Relaxed structures: Li2O

Biaxial strain was applied to Li2O in the (110) plane. Positive strain is tensile. The atoms and the rest of the lattice relaxed, so that the only stress is the imposed one.

Li2O (Fm-3m), relaxed in AM05 (VASP):
{"group": "Fm-3m", "cell": {"a": 4.615}, "sites": [["Li", "8c", 0.25, 0.25, 0.25], ["O", "4a", 0, 0, 0]]}

Li2O (Fm-3m), relaxed in r2SCAN-L (VASP):
{"group": "Fm-3m", "cell": {"a": 4.56}, "sites": [["Li", "8c", 0.25, 0.25, 0.25], ["O", "4a", 0, 0, 0]]}

Li2O (Fm-3m), +0.8% biaxial strain in the (110) plane, relaxed in r2SCAN (our DFT code):
{"group": "Immm", "cell": {"a": 3.223, "b": 3.259, "c": 4.609}, "sites": [["Li", "4j", 0, 0.5, 0.2499], ["O", "2a", 0, 0, 0]]}

Li2O (Fm-3m), +0.8% biaxial strain in the (110) plane, relaxed in PBEsol (our DFT code):
{"group": "Immm", "cell": {"a": 3.227, "b": 3.264, "c": 4.617}, "sites": [["Li", "4j", 0, 0.5, 0.2499], ["O", "2a", 0, 0, 0]]}

Li2O (Fm-3m), +0.8% biaxial strain in the (110) plane, relaxed in AM05 (VASP):
{"group": "Immm", "cell": {"a": 3.252, "b": 3.289, "c": 4.652}, "sites": [["Li", "4j", 0, 0.5, 0.25], ["O", "2a", 0, 0, 0]]}

Li2O (Fm-3m), +0.8% biaxial strain in the (110) plane, relaxed in r2SCAN-L (VASP):
{"group": "Immm", "cell": {"a": 3.214, "b": 3.25, "c": 4.596}, "sites": [["Li", "4j", 0, 0.5, 0.2501], ["O", "2a", 0, 0, 0]]}

Li2O (Fm-3m), +0.8% biaxial strain in the (110) plane, relaxed in r2SCAN+D3(BJ)-ATM (our DFT code):
{"group": "Immm", "cell": {"a": 3.203, "b": 3.24, "c": 4.582}, "sites": [["Li", "4j", 0, 0.5, 0.2499], ["O", "2a", 0, 0, 0]]}

Li2O (Fm-3m), +0.8% biaxial strain in the (110) plane, relaxed in LDA (SIESTA):
{"group": "Immm", "cell": {"a": 3.203, "b": 3.24, "c": 4.582}, "sites": [["Li", "4j", 0, 0.5, 0.2498], ["O", "2a", 0, 0, 0]]}

Li2O (Fm-3m), +1.6% biaxial strain in the (110) plane, relaxed in r2SCAN (our DFT code):
{"group": "Immm", "cell": {"a": 3.212, "b": 3.285, "c": 4.646}, "sites": [["Li", "4j", 0, 0.5, 0.25], ["O", "2a", 0, 0, 0]]}

Li2O (Fm-3m), +1.6% biaxial strain in the (110) plane, relaxed in PBEsol (our DFT code):
{"group": "Immm", "cell": {"a": 3.217, "b": 3.29, "c": 4.653}, "sites": [["Li", "4j", 0, 0.5, 0.25], ["O", "2a", 0, 0, 0]]}

Li2O (Fm-3m), +1.6% biaxial strain in the (110) plane, relaxed in AM05 (VASP):
{"group": "Immm", "cell": {"a": 3.241, "b": 3.315, "c": 4.689}, "sites": [["Li", "4j", 0, 0.5, 0.2501], ["O", "2a", 0, 0, 0]]}

Li2O (Fm-3m), +1.6% biaxial strain in the (110) plane, relaxed in r2SCAN-L (VASP):
{"group": "Immm", "cell": {"a": 3.206, "b": 3.275, "c": 4.632}, "sites": [["Li", "4j", 0, 0.5, 0.2501], ["O", "2a", 0, 0, 0]]}

Li2O (Fm-3m), +1.6% biaxial strain in the (110) plane, relaxed in r2SCAN+D3(BJ)-ATM (our DFT code):
{"group": "Immm", "cell": {"a": 3.193, "b": 3.265, "c": 4.618}, "sites": [["Li", "4j", 0, 0.5, 0.2498], ["O", "2a", 0, 0, 0]]}

Li2O (Fm-3m), +1.6% biaxial strain in the (110) plane, relaxed in LDA (SIESTA):
{"group": "Immm", "cell": {"a": 3.193, "b": 3.266, "c": 4.619}, "sites": [["Li", "4j", 0, 0.5, 0.2497], ["O", "2a", 0, 0, 0]]}

Li2O (Fm-3m), +2.4% biaxial strain in the (110) plane, relaxed in r2SCAN (our DFT code):
{"group": "Immm", "cell": {"a": 3.203, "b": 3.311, "c": 4.683}, "sites": [["Li", "4j", 0, 0.5, 0.2501], ["O", "2a", 0, 0, 0]]}

Li2O (Fm-3m), +2.4% biaxial strain in the (110) plane, relaxed in AM05 (VASP):
{"group": "Immm", "cell": {"a": 3.23, "b": 3.341, "c": 4.725}, "sites": [["Li", "4j", 0, 0.5, 0.2503], ["O", "2a", 0, 0, 0]]}

Li2O (Fm-3m), +2.4% biaxial strain in the (110) plane, relaxed in r2SCAN-L (VASP) (doubtful: the result may have an error that comes from the set-up or the analysis):
{"group": "Immm", "cell": {"a": 3.198, "b": 3.301, "c": 4.669}, "sites": [["Li", "4j", 0, 0.5, 0.2484], ["O", "2a", 0, 0, 0]]}

Li2O (Fm-3m), +2.4% biaxial strain in the (110) plane, relaxed in r2SCAN+D3(BJ)-ATM (our DFT code):
{"group": "Immm", "cell": {"a": 3.183, "b": 3.291, "c": 4.654}, "sites": [["Li", "4j", 0, 0.5, 0.2499], ["O", "2a", 0, 0, 0]]}

Li2O (Fm-3m), +2.4% biaxial strain in the (110) plane, relaxed in LDA (SIESTA):
{"group": "Immm", "cell": {"a": 3.183, "b": 3.291, "c": 4.655}, "sites": [["Li", "4j", 0, 0.5, 0.2497], ["O", "2a", 0, 0, 0]]}

Li2O (Fm-3m), +2.4% biaxial strain in the (110) plane, other dimensions held, relaxed in r2SCAN (our DFT code):
{"group": "Immm", "cell": {"a": 3.233, "b": 3.311, "c": 4.683}, "sites": [["Li", "4j", 0, 0.5, 0.2502], ["O", "2a", 0, 0, 0]]}

Li2O (Fm-3m), +2.4% biaxial strain in the (110) plane, other dimensions held, relaxed in PBEsol (our DFT code):
{"group": "Immm", "cell": {"a": 3.238, "b": 3.316, "c": 4.69}, "sites": [["Li", "4j", 0, 0.5, 0.2502], ["O", "2a", 0, 0, 0]]}

Li2O (Fm-3m), +2.4% biaxial strain in the (110) plane, other dimensions held, relaxed in AM05 (VASP):
{"group": "Immm", "cell": {"a": 3.263, "b": 3.341, "c": 4.725}, "sites": [["Li", "4j", 0, 0.5, 0.2503], ["O", "2a", 0, 0, 0]]}

Li2O (Fm-3m), +2.4% biaxial strain in the (110) plane, other dimensions held, relaxed in r2SCAN-L (VASP) (doubtful: the result may have an error that comes from the set-up or the analysis):
{"group": "Immm", "cell": {"a": 3.224, "b": 3.301, "c": 4.669}, "sites": [["Li", "4j", 0, 0.5, 0.2481], ["O", "2a", 0, 0, 0]]}
